Relaxed structures: TaV2SiC4

Biaxial strain was applied to TaV2SiC4 in the (10-10) plane. Positive strain is tensile. Indices refer to the conventional cell of the ordered crystal (P3m1). The atoms and the rest of the lattice relaxed, so that the only stress is the imposed one.

TaV2SiC4 (P3m1), relaxed in optB88-vdW (VASP):
{"group": "P3m1", "cell": {"a": 3.2, "c": 10.748}, "sites": [["C", "1a", 0, 0, 0.7375], ["C", "1b", "1/3", "2/3", 0.0186], ["C", "1b", "1/3", "2/3", 0.4958], ["C", "1c", "2/3", "1/3", 0.2494], ["Si", "1b", "1/3", "2/3", 0.1997], ["Ta", "1a", 0, 0, 0.9306], ["V", "1b", "1/3", "2/3", 0.6808], ["V", "1c", "2/3", "1/3", 0.4397]]}

TaV2SiC4 (P3m1), relaxed in r2SCAN+SOC (our DFT code):
{"group": "P3m1", "cell": {"a": 3.187, "c": 10.685}, "sites": [["C", "1a", 0, 0, 0.7384], ["C", "1b", "1/3", "2/3", 0.0181], ["C", "1b", "1/3", "2/3", 0.4954], ["C", "1c", "2/3", "1/3", 0.249], ["Si", "1b", "1/3", "2/3", 0.1994], ["Ta", "1a", 0, 0, 0.9312], ["V", "1b", "1/3", "2/3", 0.6809], ["V", "1c", "2/3", "1/3", 0.4397]]}

TaV2SiC4 (P3m1), relaxed in HISS (our DFT code):
{"group": "P3m1", "cell": {"a": 3.163, "c": 10.593}, "sites": [["C", "1a", 0, 0, 0.7363], ["C", "1b", "1/3", "2/3", 0.0191], ["C", "1b", "1/3", "2/3", 0.4936], ["C", "1c", "2/3", "1/3", 0.2506], ["Si", "1b", "1/3", "2/3", 0.2007], ["Ta", "1a", 0, 0, 0.9312], ["V", "1b", "1/3", "2/3", 0.6802], ["V", "1c", "2/3", "1/3", 0.4404]]}

TaV2SiC4 (P3m1), -2% biaxial strain in the (10-10) plane, relaxed in r2SCAN (our DFT code):
{"group": "Cm", "cell": {"a": 5.614, "b": 3.125, "c": 10.467, "beta": 90.3}, "sites": [["C", "2a", 0.005, 0, 0.7362], ["C", "2a", 0.1627, 0.5, 0.2493], ["C", "2a", 0.3331, 0, 0.0182], ["C", "2a", 0.3342, 0, 0.4943], ["Si", "2a", 0.3314, 0, 0.2006], ["Ta", "2a", 0.0039, 0, 0.9314], ["V", "2a", 0.1631, 0.5, 0.4408], ["V", "2a", 0.3332, 0, 0.6812]]}

TaV2SiC4 (P3m1), -2% biaxial strain in the (10-10) plane, relaxed in PBEsol (our DFT code):
{"group": "Cm", "cell": {"a": 5.597, "b": 3.11, "c": 10.42, "beta": 90.32}, "sites": [["C", "2a", 0.0052, 0, 0.7345], ["C", "2a", 0.1623, 0.5, 0.2503], ["C", "2a", 0.3334, 0, 0.0183], ["C", "2a", 0.3343, 0, 0.4946], ["Si", "2a", 0.3316, 0, 0.2016], ["Ta", "2a", 0.0043, 0, 0.9303], ["V", "2a", 0.1627, 0.5, 0.4411], ["V", "2a", 0.3328, 0, 0.6813]]}

TaV2SiC4 (P3m1), -2% biaxial strain in the (10-10) plane, relaxed in r2SCAN+SOC (our DFT code):
{"group": "Cm", "cell": {"a": 5.612, "b": 3.123, "c": 10.471, "beta": 90.29}, "sites": [["C", "2a", 0.005, 0, 0.7364], ["C", "2a", 0.1627, 0.5, 0.2493], ["C", "2a", 0.3332, 0, 0.0182], ["C", "2a", 0.3342, 0, 0.4943], ["Si", "2a", 0.3314, 0, 0.2006], ["Ta", "2a", 0.004, 0, 0.9313], ["V", "2a", 0.1631, 0.5, 0.4408], ["V", "2a", 0.3331, 0, 0.6812]]}

TaV2SiC4 (P3m1), -2% biaxial strain in the (10-10) plane, relaxed in HSE06 (our DFT code):
{"group": "Cm", "cell": {"a": 5.592, "b": 3.111, "c": 10.418, "beta": 90.32}, "sites": [["C", "2a", 0.0047, 0, 0.7336], ["C", "2a", 0.1627, 0.5, 0.2509], ["C", "2a", 0.3335, 0, 0.0187], ["C", "2a", 0.3338, 0, 0.4935], ["Si", "2a", 0.3315, 0, 0.2018], ["Ta", "2a", 0.0045, 0, 0.9307], ["V", "2a", 0.1629, 0.5, 0.4416], ["V", "2a", 0.3331, 0, 0.6811]]}

TaV2SiC4 (P3m1), -2% biaxial strain in the (10-10) plane, relaxed in HISS (our DFT code):
{"group": "Cm", "cell": {"a": 5.57, "b": 3.1, "c": 10.382, "beta": 90.34}, "sites": [["C", "2a", 0.0053, 0, 0.7341], ["C", "2a", 0.1624, 0.5, 0.2511], ["C", "2a", 0.3329, 0, 0.0192], ["C", "2a", 0.3339, 0, 0.4925], ["Si", "2a", 0.3311, 0, 0.2019], ["Ta", "2a", 0.0043, 0, 0.9312], ["V", "2a", 0.163, 0.5, 0.4416], ["V", "2a", 0.3337, 0, 0.6805]]}

TaV2SiC4 (P3m1), -1% biaxial strain in the (10-10) plane, relaxed in r2SCAN (our DFT code):
{"group": "Cm", "cell": {"a": 5.567, "b": 3.156, "c": 10.574, "beta": 90.16}, "sites": [["C", "2a", 0.0025, 0, 0.7373], ["C", "2a", 0.1647, 0.5, 0.2491], ["C", "2a", 0.3331, 0, 0.0182], ["C", "2a", 0.3339, 0, 0.4948], ["Si", "2a", 0.3324, 0, 0.2], ["Ta", "2a", 0.0018, 0, 0.9313], ["V", "2a", 0.165, 0.5, 0.4402], ["V", "2a", 0.3333, 0, 0.681]]}

TaV2SiC4 (P3m1), -1% biaxial strain in the (10-10) plane, relaxed in PBEsol (our DFT code):
{"group": "Cm", "cell": {"a": 5.545, "b": 3.142, "c": 10.526, "beta": 90.17}, "sites": [["C", "2a", 0.0026, 0, 0.7357], ["C", "2a", 0.1645, 0.5, 0.2502], ["C", "2a", 0.3333, 0, 0.0183], ["C", "2a", 0.3339, 0, 0.4952], ["Si", "2a", 0.3325, 0, 0.2009], ["Ta", "2a", 0.002, 0, 0.9303], ["V", "2a", 0.1648, 0.5, 0.4404], ["V", "2a", 0.3331, 0, 0.681]]}

TaV2SiC4 (P3m1), -1% biaxial strain in the (10-10) plane, relaxed in r2SCAN+SOC (our DFT code):
{"group": "Cm", "cell": {"a": 5.565, "b": 3.155, "c": 10.578, "beta": 90.15}, "sites": [["C", "2a", 0.0025, 0, 0.7375], ["C", "2a", 0.1647, 0.5, 0.2491], ["C", "2a", 0.3332, 0, 0.0182], ["C", "2a", 0.3339, 0, 0.4949], ["Si", "2a", 0.3324, 0, 0.1999], ["Ta", "2a", 0.0018, 0, 0.9313], ["V", "2a", 0.165, 0.5, 0.4402], ["V", "2a", 0.3332, 0, 0.681]]}

TaV2SiC4 (P3m1), -1% biaxial strain in the (10-10) plane, relaxed in HSE06 (our DFT code):
{"group": "Cm", "cell": {"a": 5.544, "b": 3.143, "c": 10.525, "beta": 90.12}, "sites": [["C", "2a", 0.0024, 0, 0.7347], ["C", "2a", 0.1647, 0.5, 0.2507], ["C", "2a", 0.3333, 0, 0.4942], ["C", "2a", 0.3335, 0, 0.0187], ["Si", "2a", 0.3325, 0, 0.2012], ["Ta", "2a", 0.0023, 0, 0.9307], ["V", "2a", 0.1646, 0.5, 0.4409], ["V", "2a", 0.3334, 0, 0.6809]]}

TaV2SiC4 (P3m1), -1% biaxial strain in the (10-10) plane, relaxed in HISS (our DFT code):
{"group": "Cm", "cell": {"a": 5.522, "b": 3.131, "c": 10.488, "beta": 90.19}, "sites": [["C", "2a", 0.0025, 0, 0.7352], ["C", "2a", 0.1647, 0.5, 0.2508], ["C", "2a", 0.333, 0, 0.0192], ["C", "2a", 0.3339, 0, 0.4931], ["Si", "2a", 0.3323, 0, 0.2013], ["Ta", "2a", 0.0018, 0, 0.9312], ["V", "2a", 0.1651, 0.5, 0.4409], ["V", "2a", 0.3334, 0, 0.6803]]}

TaV2SiC4 (P3m1), +1% biaxial strain in the (10-10) plane, relaxed in r2SCAN (our DFT code):
{"group": "Cm", "cell": {"a": 5.479, "b": 3.22, "c": 10.788, "beta": 90.17}, "sites": [["C", "2a", 0.0025, 0, 0.7392], ["C", "2a", 0.1663, 0.5, 0.0179], ["C", "2a", 0.1673, 0.5, 0.4958], ["C", "2a", 0.3315, 0, 0.2488], ["Si", "2a", 0.1657, 0.5, 0.1989], ["Ta", "2a", 0.0016, 0, 0.9312], ["V", "2a", 0.1666, 0.5, 0.6808], ["V", "2a", 0.3318, 0, 0.4393]]}

TaV2SiC4 (P3m1), +1% biaxial strain in the (10-10) plane, relaxed in PBEsol (our DFT code):
{"group": "Cm", "cell": {"a": 5.45, "b": 3.205, "c": 10.739, "beta": 90.19}, "sites": [["C", "2a", 0.0028, 0, 0.7377], ["C", "2a", 0.1663, 0.5, 0.0182], ["C", "2a", 0.1674, 0.5, 0.4963], ["C", "2a", 0.3313, 0, 0.2499], ["Si", "2a", 0.1658, 0.5, 0.1997], ["Ta", "2a", 0.0016, 0, 0.9302], ["V", "2a", 0.1665, 0.5, 0.6807], ["V", "2a", 0.3317, 0, 0.4393]]}

TaV2SiC4 (P3m1), +1% biaxial strain in the (10-10) plane, relaxed in r2SCAN+SOC (our DFT code):
{"group": "Cm", "cell": {"a": 5.477, "b": 3.219, "c": 10.792, "beta": 90.16}, "sites": [["C", "2a", 0.1685, 0.5, 0.7512], ["C", "2a", 0.3327, 0, 0.5041], ["C", "2a", 0.3336, 0, 0.982], ["C", "2a", 0.4976, 0.5, 0.2607], ["Si", "2a", 0.3343, 0, 0.8012], ["Ta", "2a", 0.4984, 0.5, 0.0689], ["V", "2a", 0.1682, 0.5, 0.5608], ["V", "2a", 0.3334, 0, 0.3192]]}

TaV2SiC4 (P3m1), +1% biaxial strain in the (10-10) plane, relaxed in HSE06 (our DFT code):
{"group": "Cm", "cell": {"a": 5.456, "b": 3.206, "c": 10.737, "beta": 90.17}, "sites": [["C", "2a", 0.0025, 0, 0.7367], ["C", "2a", 0.1665, 0.5, 0.0184], ["C", "2a", 0.167, 0.5, 0.4951], ["C", "2a", 0.3315, 0, 0.2504], ["Si", "2a", 0.1658, 0.5, 0.2002], ["Ta", "2a", 0.0017, 0, 0.9306], ["V", "2a", 0.1667, 0.5, 0.6807], ["V", "2a", 0.3316, 0, 0.4399]]}

TaV2SiC4 (P3m1), +1% biaxial strain in the (10-10) plane, relaxed in HISS (our DFT code):
{"group": "Cm", "cell": {"a": 5.437, "b": 3.194, "c": 10.7, "beta": 90.19}, "sites": [["C", "2a", 0.1685, 0.5, 0.7496], ["C", "2a", 0.3328, 0, 0.506], ["C", "2a", 0.3336, 0, 0.9811], ["C", "2a", 0.4977, 0.5, 0.2628], ["Si", "2a", 0.3342, 0, 0.7998], ["Ta", "2a", 0.4984, 0.5, 0.0689], ["V", "2a", 0.1681, 0.5, 0.5601], ["V", "2a", 0.3334, 0, 0.3199]]}

TaV2SiC4 (P3m1), +2% biaxial strain in the (10-10) plane, relaxed in r2SCAN (our DFT code):
{"group": "Cm", "cell": {"a": 5.437, "b": 3.252, "c": 10.895, "beta": 90.39}, "sites": [["C", "2a", 0.0054, 0, 0.7401], ["C", "2a", 0.1653, 0.5, 0.0177], ["C", "2a", 0.1684, 0.5, 0.4963], ["C", "2a", 0.3296, 0, 0.2486], ["Si", "2a", 0.1646, 0.5, 0.1984], ["Ta", "2a", 0.0026, 0, 0.9311], ["V", "2a", 0.1668, 0.5, 0.6809], ["V", "2a", 0.3307, 0, 0.4389]]}

TaV2SiC4 (P3m1), +2% biaxial strain in the (10-10) plane, relaxed in PBEsol (our DFT code):
{"group": "Cm", "cell": {"a": 5.406, "b": 3.237, "c": 10.845, "beta": 90.36}, "sites": [["C", "2a", 0.005, 0, 0.7386], ["C", "2a", 0.1662, 0.5, 0.018], ["C", "2a", 0.1681, 0.5, 0.4968], ["C", "2a", 0.3295, 0, 0.2497], ["Si", "2a", 0.1651, 0.5, 0.1992], ["Ta", "2a", 0.0033, 0, 0.9301], ["V", "2a", 0.166, 0.5, 0.6807], ["V", "2a", 0.3301, 0, 0.4389]]}

TaV2SiC4 (P3m1), +2% biaxial strain in the (10-10) plane, relaxed in optB88-vdW (VASP):
{"group": "Cm", "cell": {"a": 5.455, "b": 3.263, "c": 10.964, "beta": 90.36}, "sites": [["C", "2a", 0.0052, 0, 0.7393], ["C", "2a", 0.1658, 0.5, 0.0182], ["C", "2a", 0.1681, 0.5, 0.4968], ["C", "2a", 0.3296, 0, 0.249], ["Si", "2a", 0.1647, 0.5, 0.1987], ["Ta", "2a", 0.0031, 0, 0.9305], ["V", "2a", 0.1665, 0.5, 0.6807], ["V", "2a", 0.3303, 0, 0.4388]]}

TaV2SiC4 (P3m1), +2% biaxial strain in the (10-10) plane, relaxed in r2SCAN+SOC (our DFT code):
{"group": "Cm", "cell": {"a": 5.436, "b": 3.251, "c": 10.899, "beta": 90.33}, "sites": [["C", "2a", 0.0049, 0, 0.7402], ["C", "2a", 0.1659, 0.5, 0.0178], ["C", "2a", 0.168, 0.5, 0.4963], ["C", "2a", 0.3297, 0, 0.2485], ["Si", "2a", 0.1648, 0.5, 0.1984], ["Ta", "2a", 0.003, 0, 0.9311], ["V", "2a", 0.1665, 0.5, 0.6809], ["V", "2a", 0.3305, 0, 0.4389]]}

TaV2SiC4 (P3m1), +2% biaxial strain in the (10-10) plane, relaxed in HSE06 (our DFT code):
{"group": "Cm", "cell": {"a": 5.415, "b": 3.238, "c": 10.844, "beta": 90.36}, "sites": [["C", "2a", 0.0044, 0, 0.7377], ["C", "2a", 0.1662, 0.5, 0.0182], ["C", "2a", 0.1678, 0.5, 0.4956], ["C", "2a", 0.33, 0, 0.2501], ["Si", "2a", 0.1652, 0.5, 0.1996], ["Ta", "2a", 0.0033, 0, 0.9305], ["V", "2a", 0.1661, 0.5, 0.6808], ["V", "2a", 0.3304, 0, 0.4395]]}

TaV2SiC4 (P3m1), +2% biaxial strain in the (10-10) plane, relaxed in HISS (our DFT code):
{"group": "Cm", "cell": {"a": 5.399, "b": 3.226, "c": 10.806, "beta": 90.35}, "sites": [["C", "2a", 0.1702, 0.5, 0.7499], ["C", "2a", 0.3324, 0, 0.5055], ["C", "2a", 0.334, 0, 0.9814], ["C", "2a", 0.4954, 0.5, 0.2619], ["Si", "2a", 0.335, 0, 0.8004], ["Ta", "2a", 0.4969, 0.5, 0.0689], ["V", "2a", 0.1695, 0.5, 0.5605], ["V", "2a", 0.3333, 0, 0.3197]]}

TaV2SiC4 (P3m1), +2% biaxial strain in the (10-10) plane, other dimensions held, relaxed in r2SCAN (our DFT code):
{"group": "Cm", "cell": {"a": 5.522, "b": 3.252, "c": 10.895, "beta": 90.0}, "sites": [["C", "2a", 0.0021, 0, 0.7398], ["C", "2a", 0.1666, 0.5, 0.0167], ["C", "2a", 0.167, 0.5, 0.4963], ["C", "2a", 0.3314, 0, 0.2486], ["Si", "2a", 0.1658, 0.5, 0.1984], ["Ta", "2a", 0.0024, 0, 0.9311], ["V", "2a", 0.1663, 0.5, 0.6814], ["V", "2a", 0.3317, 0, 0.4397]]}

TaV2SiC4 (P3m1), +2% biaxial strain in the (10-10) plane, other dimensions held, relaxed in PBEsol (our DFT code):
{"group": "Cm", "cell": {"a": 5.497, "b": 3.237, "c": 10.845, "beta": 90.0}, "sites": [["C", "2a", 0.0021, 0, 0.7382], ["C", "2a", 0.1667, 0.5, 0.0169], ["C", "2a", 0.1671, 0.5, 0.4967], ["C", "2a", 0.3314, 0, 0.2498], ["Si", "2a", 0.1661, 0.5, 0.1993], ["Ta", "2a", 0.0024, 0, 0.9301], ["V", "2a", 0.1661, 0.5, 0.6812], ["V", "2a", 0.3316, 0, 0.4397]]}

TaV2SiC4 (P3m1), +2% biaxial strain in the (10-10) plane, other dimensions held, relaxed in r2SCAN+SOC (our DFT code):
{"group": "Cm", "cell": {"a": 5.52, "b": 3.251, "c": 10.899, "beta": 90.0}, "sites": [["C", "2a", 0.002, 0, 0.7399], ["C", "2a", 0.1667, 0.5, 0.0168], ["C", "2a", 0.167, 0.5, 0.4963], ["C", "2a", 0.3314, 0, 0.2486], ["Si", "2a", 0.1659, 0.5, 0.1984], ["Ta", "2a", 0.0024, 0, 0.9311], ["V", "2a", 0.1663, 0.5, 0.6813], ["V", "2a", 0.3317, 0, 0.4396]]}

TaV2SiC4 (P3m1), +2% biaxial strain in the (10-10) plane, other dimensions held, relaxed in HSE06 (our DFT code):
{"group": "Cm", "cell": {"a": 5.499, "b": 3.238, "c": 10.843, "beta": 90.0}, "sites": [["C", "2a", 0.0017, 0, 0.7373], ["C", "2a", 0.1668, 0.5, 0.0172], ["C", "2a", 0.1669, 0.5, 0.4955], ["C", "2a", 0.3316, 0, 0.2502], ["Si", "2a", 0.1661, 0.5, 0.1997], ["Ta", "2a", 0.0025, 0, 0.9305], ["V", "2a", 0.166, 0.5, 0.6812], ["V", "2a", 0.3316, 0, 0.4403]]}

TaV2SiC4 (P3m1), +2% biaxial strain in the (10-10) plane, other dimensions held, relaxed in HISS (our DFT code):
{"group": "Cm", "cell": {"a": 5.478, "b": 3.226, "c": 10.806, "beta": 90.0}, "sites": [["C", "2a", 0.1685, 0.5, 0.7498], ["C", "2a", 0.3331, 0, 0.5057], ["C", "2a", 0.3333, 0, 0.9821], ["C", "2a", 0.4981, 0.5, 0.2621], ["Si", "2a", 0.334, 0, 0.8003], ["Ta", "2a", 0.4976, 0.5, 0.0689], ["V", "2a", 0.1683, 0.5, 0.5598], ["V", "2a", 0.3337, 0, 0.3195]]}
